Relaxed structures: Hg4SiSe6

One point defect at a time was put into Hg4SiSe6: Si vacancy; Se vacancy (site 4 of 6). The perfect cell has 44 atoms. Its lattice was held, and the atoms relaxed.

Hg4SiSe6 (Cc), relaxed in HSE06:
{"group": "Cc", "cell": {"a": 13.055, "b": 7.531, "c": 13.014, "beta": 109.94}, "sites": [["Hg", "4a", 0.1259, 0.3031, 0.3505], ["Hg", "4a", 0.3115, 0.3863, 0.6986], ["Hg", "4a", 0.3271, 0.0943, 0.0134], ["Hg", "4a", 0.4968, 0.4493, 0.5031], ["Se", "4a", 0.1075, 0.476, 0.6832], ["Se", "4a", 0.1297, 0.2678, 0.9438], ["Se", "4a", 0.1308, 0.0129, 0.21], ["Se", "4a", 0.3165, 0.2562, 0.5095], ["Se", "4a", 0.3763, 0.2565, 0.2089], ["Se", "4a", 0.4378, 0.2577, 0.8889], ["Si", "4a", 0.0597, 0.2306, 0.7598]]}

Hg4SiSe6 (Cc), relaxed in r2SCAN:
{"group": "Cc", "cell": {"a": 13.006, "b": 7.516, "c": 12.954, "beta": 109.79}, "sites": [["Hg", "4a", 0.0033, 0.0388, 0.0018], ["Hg", "4a", 0.1241, 0.3026, 0.3502], ["Hg", "4a", 0.3103, 0.3842, 0.6961], ["Hg", "4a", 0.3247, 0.0871, 0.0196], ["Se", "4a", 0.1045, 0.4787, 0.6788], ["Se", "4a", 0.1308, 0.2731, 0.945], ["Se", "4a", 0.1335, 0.0088, 0.2111], ["Se", "4a", 0.3179, 0.2615, 0.5063], ["Se", "4a", 0.376, 0.2551, 0.2137], ["Se", "4a", 0.4346, 0.2501, 0.8872], ["Si", "4a", 0.06, 0.2345, 0.7599]]}

A neutral Si vacancy in Hg4SiSe6 (Cc), 44-atom cell, relaxed in HSE06:
43
Lattice="0 -7.531 0 2.1166 3.7655 12.2285 -13.0552 0 0.0298" pbc="T T T"
Se -2.329 -5.667 0.011
Hg -6.676 -3.349 0.057
Hg -2.44 -3.012 0.118
Hg -8.721 -6.782 0.238
Se -8.982 -2.009 0.465
Hg -3.277 -6.668 2.202
Se -12.542 -3.611 2.325
Se -5.918 0.252 2.334
Se -12.372 0.208 2.422
Se -2.578 -1.819 2.54
Se -9.083 -5.753 2.649
Se -5.719 -3.713 2.56
Hg -9.99 -3.225 2.847
Si -0.383 -1.644 3.053
Si -6.916 -5.469 3.313
Hg -6.434 -1.598 4.16
Hg -0.253 -4.828 4.644
Se -2.687 -5.72 4.688
Se -9.041 -1.764 4.767
Se -0.283 -1.772 5.343
Se -7.028 -5.523 5.552
Hg -11.262 -0.309 6.118
Se -11.254 -5.215 6.21
Hg -4.624 -4.562 6.238
Se -4.723 -1.887 6.216
Hg -2.471 -0.34 6.212
Hg -8.756 -3.329 6.809
Se -8.31 0.109 8.249
Se -1.619 -3.924 8.393
Se -10.285 -1.149 8.398
Hg -5.893 -1.37 8.517
Se -1.425 -0.049 8.644
Se -4.788 1.678 8.582
Hg 0.756 2.306 8.587
Se -7.641 -3.775 9.126
Si -2.658 1.758 9.268
Hg -2.091 -2.309 10.503
Hg -7.971 0.991 10.584
Se -8.689 -2.519 10.831
Se 1.787 1.474 10.789
Se -4.726 -1.811 10.878
Se -2.58 2.038 11.527
Hg -10.542 3.514 12.149

A neutral Si vacancy in Hg4SiSe6 (Cc), 44-atom cell, relaxed in PBEsol:
43
Lattice="0 -7.4221 0 2.0937 3.711 12.0321 -12.8418 0 0.0168" pbc="T T T"
Se -2.283 -5.639 0.02
Hg -6.499 -3.346 0.046
Hg -2.3 -2.956 0.102
Hg -8.653 -6.681 0.314
Se -8.788 -1.981 0.431
Se -12.285 -3.523 2.082
Hg -3.292 -6.641 2.227
Se -5.908 0.21 2.186
Se -12.134 0.213 2.433
Se -5.557 -3.688 2.553
Se -2.588 -1.874 2.555
Se -9.027 -5.675 2.72
Hg -9.761 -3.081 2.73
Si -0.379 -1.662 3.027
Si -6.828 -5.411 3.284
Hg -6.24 -1.56 4.125
Hg -0.096 -5.029 4.223
Se -2.617 -5.633 4.614
Se -8.846 -1.74 4.737
Se -0.232 -1.936 5.301
Se -6.877 -5.526 5.538
Hg -11.02 -0.385 5.902
Se -10.976 -5.201 5.983
Hg -2.299 -0.373 6.055
Hg -4.51 -4.458 6.194
Se -4.602 -1.822 6.177
Hg -8.568 -3.396 6.739
Se -1.581 -3.888 8.132
Se -8.304 0.157 8.064
Se -10.21 -1.197 8.289
Hg 0.797 2.189 8.342
Hg -5.884 -1.134 8.414
Se -1.31 -0.07 8.53
Se -4.759 1.66 8.535
Se -7.491 -3.7 9.113
Si -2.583 1.728 9.134
Hg -2.054 -2.28 10.223
Hg -8.081 1.087 10.442
Se 1.846 1.616 10.638
Se -8.588 -2.314 10.71
Se -4.653 -1.833 10.703
Se -2.458 2.061 11.389
Hg -10.723 -3.521 11.885

A neutral Si vacancy in Hg4SiSe6 (Cc), 44-atom cell, relaxed in r2SCAN:
43
Lattice="0 -7.5164 0 2.1266 3.7582 12.1874 -13.006 0 0.0104" pbc="T T T"
Hg -6.661 -3.352 0.031
Hg -2.411 -3.032 0.105
Hg -8.619 -6.834 0.233
Se -8.959 -2.028 0.491
Hg -3.254 -6.707 2.115
Se -12.485 -3.625 2.242
Se -5.91 0.221 2.244
Se -5.653 -3.758 2.532
Se -12.323 0.19 2.472
Se -9.056 -5.768 2.647
Se -2.581 -1.864 2.552
Hg -9.982 -3.256 2.947
Si -0.381 -1.69 3.06
Si -6.882 -5.497 3.289
Hg -6.365 -1.635 4.097
Se -2.733 -5.687 4.612
Hg -0.263 -4.956 4.593
Se -8.98 -1.712 4.755
Se -0.291 -1.856 5.352
Se -6.99 -5.563 5.529
Se -11.156 -5.205 6.085
Hg -11.281 -0.312 6.074
Hg -2.417 -0.288 6.145
Se -4.685 -1.851 6.179
Hg -4.641 -4.508 6.269
Hg -8.658 -3.22 6.829
Se -8.376 0.164 8.21
Se -1.588 -3.92 8.297
Se -10.328 -1.14 8.393
Hg -5.902 -1.23 8.451
Hg 0.843 2.347 8.511
Se -1.375 -0.046 8.598
Se -4.764 1.69 8.606
Se -7.597 -3.743 9.137
Si -2.603 1.764 9.232
Hg -2.056 -2.281 10.419
Hg -7.998 0.993 10.578
Se -8.628 -2.446 10.836
Se -4.682 -1.813 10.796
Se 1.828 1.531 10.751
Se -2.525 2.053 11.492
Se -0.121 -1.933 12.136
Hg -10.52 3.597 12.12

A neutral Se vacancy (site 4 of 6) in Hg4SiSe6 (Cc), 44-atom cell, relaxed in HSE06:
43
Lattice="0 -7.531 0 2.1166 3.7655 12.2285 -13.0552 0 0.0298" pbc="T T T"
Hg -8.749 -6.856 0.065
Se -2.416 -5.825 0.063
Se -9.091 -1.956 0.198
Hg -12.658 -0.016 0.24
Hg -2.651 -3.289 0.415
Se -12.426 -3.558 2.158
Se -6.001 0.081 2.206
Hg -3.423 -6.831 2.273
Se -9.069 -5.706 2.546
Se -5.736 -3.791 2.479
Hg -9.747 -3.101 2.643
Se -2.555 -1.906 2.652
Se -12.24 0.023 2.801
Si -6.895 -5.589 3.176
Si -0.369 -1.847 3.285
Hg -0.563 -5.217 3.679
Hg -6.466 -1.684 4.201
Se -2.726 -5.952 4.771
Se -9.035 -1.834 4.777
Se -6.808 -5.832 5.434
Se -0.183 -2.273 5.459
Hg -11.098 -5.622 6.114
Se -4.58 -1.876 6.106
Hg -8.392 -3.833 6.219
Hg -1.877 -0.47 6.181
Hg -4.596 -4.438 6.409
Se -1.581 -3.991 8.424
Se -11.15 -1.98 8.397
Hg -5.552 -0.965 8.36
Se -8.143 -0.241 8.358
Se -4.7 1.723 8.665
Se -7.847 -3.889 8.774
Se -1.329 -0.14 8.76
Hg 0.941 -4.142 9.286
Si -9.12 -2.091 9.301
Si -2.53 1.672 9.318
Hg -8.631 1.395 10.362
Hg -2.209 -2.298 10.454
Se -4.788 -1.782 10.807
Se 1.812 1.721 11.011
Se -9.003 -1.833 11.566
Se -2.53 1.964 11.577
Hg -4.67 0.457 12.228

A neutral Se vacancy (site 4 of 6) in Hg4SiSe6 (Cc), 44-atom cell, relaxed in PBEsol:
43
Lattice="0 -7.4221 0 2.0937 3.711 12.0321 -12.8418 0 0.0168" pbc="T T T"
Hg -8.697 -6.713 0.125
Se -2.334 -5.792 0.073
Hg -12.659 -7.267 0.211
Se -8.883 -1.93 0.217
Hg -2.439 -3.211 0.321
Se -12.243 -3.546 2.034
Se -5.922 0.058 2.044
Hg -3.352 0.689 2.308
Se -5.537 -3.783 2.466
Se -8.992 -5.615 2.59
Hg -9.661 -2.975 2.604
Se -2.571 -1.93 2.648
Se -11.967 -0.017 2.744
Si -6.789 -5.548 3.127
Si -0.376 -1.861 3.24
Hg -0.367 -5.238 3.761
Hg -6.414 -1.706 4.006
Se -2.652 -5.859 4.744
Se -8.91 -1.795 4.78
Se -0.165 -2.306 5.418
Se -6.648 1.558 5.38
Hg -11.028 -4.926 5.884
Se -4.534 -1.837 5.991
Hg -8.201 -3.864 6.11
Hg -2.007 -0.604 6.103
Hg -4.468 -4.399 6.299
Se -1.573 -3.974 8.146
Se -10.986 -2.011 8.141
Se -8.064 -0.187 8.117
Hg -5.496 -0.938 8.253
Se -1.226 -0.171 8.624
Se -4.678 1.706 8.598
Se -7.603 -3.807 8.674
Hg 0.903 -4.175 9.074
Si -8.976 -2.047 9.113
Si -2.483 1.622 9.173
Hg -2.12 -2.277 10.201
Hg -8.404 1.389 10.197
Se -4.697 -1.806 10.641
Se 1.804 1.688 10.868
Se -8.893 -1.699 11.378
Se -2.4 1.994 11.421
Hg -4.484 0.418 12.031

A neutral Se vacancy (site 4 of 6) in Hg4SiSe6 (Cc), 44-atom cell, relaxed in r2SCAN:
43
Lattice="0 -7.5164 0 2.1266 3.7582 12.1874 -13.006 0 0.0104" pbc="T T T"
Hg -8.742 -6.841 0.08
Se -2.364 -5.845 0.058
Se -9.042 -1.965 0.181
Hg -12.626 -0.046 0.174
Hg -2.631 -3.306 0.425
Se -12.381 -3.579 2.089
Se -5.984 0.058 2.162
Hg -3.393 0.693 2.285
Se -5.691 -3.808 2.482
Se -9.054 -5.7 2.566
Hg -9.716 -3.066 2.615
Se -2.552 -1.932 2.686
Se -12.154 -0.014 2.745
Si -6.866 -5.606 3.16
Si -0.35 -1.873 3.268
Hg -0.536 -5.264 3.644
Hg -6.474 -1.686 4.195
Se -2.716 -5.904 4.779
Se -9.045 -1.812 4.777
Se -0.115 -2.268 5.446
Se -6.778 1.652 5.421
Se -4.519 -1.857 6.035
Hg -11.147 -5.364 6.073
Hg -8.39 -3.865 6.158
Hg -1.752 -0.396 6.151
Hg -4.649 -4.378 6.496
Se -1.588 -3.974 8.327
Se -11.11 -1.957 8.346
Hg -5.514 -0.988 8.29
Se -8.105 -0.228 8.269
Se -7.794 -3.873 8.726
Se -4.69 1.71 8.699
Se -1.267 -0.12 8.754
Hg 0.947 -4.159 9.199
Si -9.073 -2.07 9.238
Si -2.494 1.685 9.287
Hg -8.572 1.392 10.307
Hg -2.166 -2.306 10.423
Se -4.756 -1.808 10.748
Se 1.793 1.674 10.929
Se -8.971 -1.804 11.507
Se -2.473 1.992 11.548
Hg -4.599 0.425 12.181
